Relaxed structures: V3Au

In V3Au, every Au atom was replaced by Zn or Ag. Each began in the structure of V3Au, and the atoms and the lattice relaxed within its symmetry.

V3Au (Pm-3n), relaxed in vdW-DF3-opt2 (Quantum ESPRESSO):
{"group": "Pm-3n", "cell": {"a": 4.831}, "sites": [["Au", "2a", 0, 0, 0], ["V", "6c", 0, 0.5, 0.25]]}

V3Zn (Pm-3n), relaxed in vdW-DF3-opt2 (Quantum ESPRESSO):
{"group": "Pm-3n", "cell": {"a": 4.719}, "sites": [["V", "6c", 0, 0.5, 0.25], ["Zn", "2a", 0, 0, 0]]}

V3Zn (Pm-3n), relaxed in r2SCAN (our DFT code):
{"group": "Pm-3n", "cell": {"a": 4.733}, "sites": [["V", "6c", 0, 0.5, 0.25], ["Zn", "2a", 0, 0, 0]]}

V3Zn (Pm-3n), relaxed in HSE06 (our DFT code):
{"group": "Pm-3n", "cell": {"a": 4.719}, "sites": [["V", "6c", 0, 0.5, 0.25], ["Zn", "2a", 0, 0, 0]]}

V3Ag (Pm-3n), spin-polarized, relaxed in r2SCAN (our DFT code) (doubtful):
{"group": "Pm-3n", "cell": {"a": 4.852}, "sites": [["Ag", "2a", 0, 0, 0], ["V", "6c", 0, 0.5, 0.25]]}

V3Ag (Pm-3n), spin-polarized, relaxed in HSE06 (our DFT code) (doubtful):
{"group": "Pm-3n", "cell": {"a": 4.841}, "sites": [["Ag", "2a", 0, 0, 0], ["V", "6c", 0, 0.5, 0.25]]}

V3Zn (Pm-3n), held on the lattice of V3Au, spin-polarized, relaxed in PBEsol (our DFT code):
{"group": "Pm-3n", "cell": {"a": 4.808}, "sites": [["V", "6c", 0, 0.5, 0.25], ["Zn", "2a", 0, 0, 0]]}

V3Zn (Pm-3n), held on the lattice of V3Au, spin-polarized, relaxed in r2SCAN (our DFT code) (doubtful):
{"group": "Pm-3n", "cell": {"a": 4.84}, "sites": [["V", "6c", 0, 0.5, 0.25], ["Zn", "2a", 0, 0, 0]]}

V3Zn (Pm-3n), held on the lattice of V3Au, spin-polarized, relaxed in HSE06 (our DFT code) (doubtful):
{"group": "Pm-3n", "cell": {"a": 4.824}, "sites": [["V", "6c", 0, 0.5, 0.25], ["Zn", "2a", 0, 0, 0]]}
